Computed properties of Nb2Pd2LiAg (Amm2)

Nb2Pd2LiAg was modelled from ZrPdAg (I4mm) by replacing 50% of the Ag by Li in an ordered pattern, then replacing Zr by Nb.

We optimised the atoms and lattice with plane-wave r2SCAN in our DFT code, keeping the symmetry. For comparison we relaxed it with PBEsol (our DFT code), LDA (VASP) and BEEF-vdW (VASP).

Computing times, on virtual CPUs of a shared AMD EPYC server
Method | k-points | One run
r2SCAN (our DFT code) | 7×8×8 | 75 s on 1 CPU
PBEsol (our DFT code) | 7×8×8 | 43 s on 1 CPU
LDA (VASP) | 7×8×8 | not given
BEEF-vdW (VASP) | 7×8×8 | not given
r2SCAN+D3(BJ)-ATM (our DFT code) | 7×8×8 | 48 s on 1 CPU
One run is the wall time to compute the 6-atom cell from scratch, at fixed geometry with those k-points, plus any analysis of its bands, orbitals and charges, which differs between methods.

A machine-learned potential finds that this structure, once disturbed, distorts and gains at least 74 meV per atom. BEEF-vdW is a GGA with nonlocal correlation for dispersion forces, fitted with surface chemistry in mind. The density of states is a broadened average over interpolated bands, and can be 20% or more from the value at the Fermi level itself.

data_Nb2Pd2LiAg
_symmetry_space_group_name_H-M 'Amm2'
_symmetry_Int_Tables_number 38
_cell_length_a 4.662
_cell_length_b 4.668
_cell_length_c 8.813
_cell_angle_alpha 90
_cell_angle_beta 90
_cell_angle_gamma 90
loop_
_atom_site_label
_atom_site_fract_x
_atom_site_fract_y
_atom_site_fract_z
Nb1 0 0 0.0003
Nb2 0.5 0 0.4935
Pd1 0 0 0.6655
Pd2 0.5 0 0.1603
Li1 0.5 0 0.8138
Ag1 0 0 0.323

Property | r2SCAN | PBEsol | LDA | BEEF-vdW
Formation energy (eV/atom) | 0.036 | 0.009 | −0.006 | 0.060
Volume per atom (Å³) | 15.98 | 15.63 | 15.34 | 16.51
Density of states at E_F (states/eV per atom) | 0.69 | 0.75 | 0.73 | 0.83
Highest phonon at Γ (cm⁻¹) | 429 | 437 | n/a | n/a

It has no band gap in r2SCAN, and the states at the Fermi level are mainly Nb d. The machine-learned potential MACE-MPA-0 has no result, as its cell changes shape by over a third as it relaxes.

At 0 K, r2SCAN finds it unstable, with imaginary vibration at the zone centre (down to 101i cm⁻¹). In r2SCAN it is unstable against its elements.